Crystal record: Li2CaLa3Co3Cu3 (C2)

This crystal was modelled from CaLaIrCu (Amm2) by replacing Ir by Co, then replacing 66.7% of the Ca by Li in an ordered pattern.

Method
The geometry is from r2SCAN (our DFT code, 500 eV cutoff) under symmetry constraints. Values from the hybrid HSE06 (our DFT code), PBEsol (our DFT code) and the machine-learned potential PET-OMat-S follow a separate relaxation.

Computing times, on virtual CPUs of a shared AMD EPYC server
Method | k-points | One run
r2SCAN (our DFT code) | 6×5×5 | 3.4 min on 1 CPU
PBEsol (our DFT code) | 6×5×5 | 1.8 min on 1 CPU
HSE06 (our DFT code) | 6×5×5 | 2.5 min on 8 CPUs
PET-OMat-S | n/a | under 1 s on 1 CPU
One run is the wall time to compute the 12-atom cell from scratch, at fixed geometry with those k-points, plus any analysis of its bands, orbitals and charges, which differs between methods.

The properties listed below are for a state with no moment on Co. HSE06 tends to make a metal's bands too wide and its moments too large, so a GGA is often nearer to measurement. The density of states is a broadened average over interpolated bands, and can be 20% or more from the value at the Fermi level itself. A review of the runs doubts the formation energy and density of states from HSE06 (our DFT code), as this method may have relaxed the cell to another structure than the given one.

Properties
Formation energy (eV/atom): r2SCAN gives 0.130, HSE06 gives 0.227, PBEsol gives 0.059, PET-OMat-S gives 0.016
Volume per atom (Å³): r2SCAN gives 20.32, HSE06 gives 20.93, PBEsol gives 19.45, PET-OMat-S gives 20.41
Density of states within 0.4 eV of E_F (states/eV per atom): r2SCAN gives 0.62, HSE06 gives 0.42, PBEsol gives 0.64

It has no band gap in r2SCAN. It has none in HSE06 either. PBEsol in the program GPAW has no result, as it didn't converge within the allowed steps.

Stability
At 0 K, r2SCAN finds it unstable, with imaginary vibration at the zone centre (down to 29i cm⁻¹). In r2SCAN it is unstable against its elements.

Structure
The crystal is monoclinic, C2 (No. 5), with a = 8.236 Å, b = 11.363 Å, c = 5.356 Å, β = 103.4°. Its sites are Li 4c (0.182, 0.1549, 0.391); Ca 2a (0, 0.6643, 0); Cu 4c (0.380, 0.6044, 0.113), 2b (0, 0.5719, 1/2); La 4c (0.337, 0.8798, 0.157), 2b (0, 0.8917, 1/2); Co 4c (0.199, 0.4804, 0.291), 2a (0, 0.9278, 0).